Relaxed structures: ZrTe5

In ZrTe5, every Te atom was replaced by P or I. Each began in the structure of ZrTe5, and the atoms and the lattice relaxed within its symmetry.

ZrP5 (Cmcm), relaxed in LDA (CP2K):
{"group": "Cmcm", "cell": {"a": 3.649, "b": 9.506, "c": 11.147}, "sites": [["P", "4c", 0, 0.2741, 0.75], ["P", "8f", 0, 0.027, 0.0953], ["P", "8f", 0, 0.2514, 0.0678], ["Zr", "4c", 0, 0.4328, 0.25]]}

ZrI5 (Cmcm), unstable to distortion according to a learned potential, relaxed in LDA (CP2K):
{"group": "Cmcm", "cell": {"a": 3.827, "b": 13.429, "c": 16.665}, "sites": [["I", "4c", 0, 0.364, 0.75], ["I", "8f", 0, 0.0906, 0.6472], ["I", "8f", 0, 0.1968, 0.0833], ["Zr", "4c", 0, 0.2979, 0.25]]}
